Relaxed structures: Nb2W2Mo3

Hydrostatic pressure was applied to Nb2W2Mo3. The atoms and the lattice relaxed at each pressure.

Nb2W2Mo3 (R3m), at 5 GPa, relaxed in PBEsol (VASP):
{"group": "R3m", "cell": {"a": 2.995, "c": 43.531}, "sites": [["Mo", "3a", 0, 0, 0.143], ["Mo", "3a", 0, 0, 0.2841], ["Mo", "3a", 0, 0, 0.4304], ["Nb", "3a", 0, 0, 0.716], ["Nb", "3a", 0, 0, 0.9988], ["W", "3a", 0, 0, 0.5709], ["W", "3a", 0, 0, 0.8567]]}

Nb2W2Mo3 (R3m), at 10 GPa, relaxed in PBEsol (VASP):
{"group": "R3m", "cell": {"a": 2.975, "c": 43.31}, "sites": [["Mo", "3a", 0, 0, 0.1429], ["Mo", "3a", 0, 0, 0.2843], ["Mo", "3a", 0, 0, 0.4303], ["Nb", "3a", 0, 0, 0.7159], ["Nb", "3a", 0, 0, 0.9989], ["W", "3a", 0, 0, 0.571], ["W", "3a", 0, 0, 0.8567]]}

Nb2W2Mo3 (R3m), at 20 GPa, relaxed in PBEsol (VASP):
{"group": "R3m", "cell": {"a": 2.939, "c": 42.905}, "sites": [["Mo", "3a", 0, 0, 0.1427], ["Mo", "3a", 0, 0, 0.2847], ["Mo", "3a", 0, 0, 0.43], ["Nb", "3a", 0, 0, 0.7158], ["Nb", "3a", 0, 0, 0.9991], ["W", "3a", 0, 0, 0.5712], ["W", "3a", 0, 0, 0.8566]]}
